Computed properties of In3Ga3N4As2 (P3m1)

The starting structure is that of InN (P6_3mc), with 1/2 of the In replaced by Ga and 1/3 of the N replaced by As in one ordered arrangement.

We optimised the atoms and lattice with plane-wave PBEsol in VASP, keeping the symmetry. For comparison we relaxed it with the machine-learned potential PET-MAD-S 1.6.

Computing times, on virtual CPUs of a shared server
Method | k-points | One run
PBEsol (VASP) | 11×11×2 | 3 min on 6 CPUs
PET-MAD-S 1.6 | n/a | under 1 s on 1 CPU
One run is the wall time to compute the 12-atom cell from scratch, at fixed geometry with those k-points, plus any analysis of its bands, orbitals and charges, which differs between methods.

The density of states is a broadened average over interpolated bands, and can be 20% or more from the value at the Fermi level itself.

The crystal is trigonal, P3m1 (No. 156), with a = 3.562 Å, c = 18.416 Å. Its sites are N 1c (2/3, 1/3, 0.2890), 1b (1/3, 2/3, 0.1324), 1c (2/3, 1/3, 0.6178), 1c (2/3, 1/3, 0.9762); Ga 1c (2/3, 1/3, 0.5112), 1b (1/3, 2/3, 0.3154), 1b (1/3, 2/3, 0.6426); As 1b (1/3, 2/3, 0.4504), 1b (1/3, 2/3, 0.7792); In 1c (2/3, 1/3, 0.1699), 1b (1/3, 2/3, 0.0152), 1c (2/3, 1/3, 0.8607).

Method | Formation energy (eV/atom) | Volume per atom (Å³) | Bulk modulus (GPa) | Density of states within 0.4 eV of E_F (states/eV per atom)
PBEsol | 0.009 | 16.86 | n/a | 0.16
PET-MAD-S 1.6 | −0.066 | 16.89 | 104 | n/a

It has no band gap in PBEsol.

At 0 K, PET-MAD-S 1.6 finds no imaginary vibration in a supercell of 48 atoms.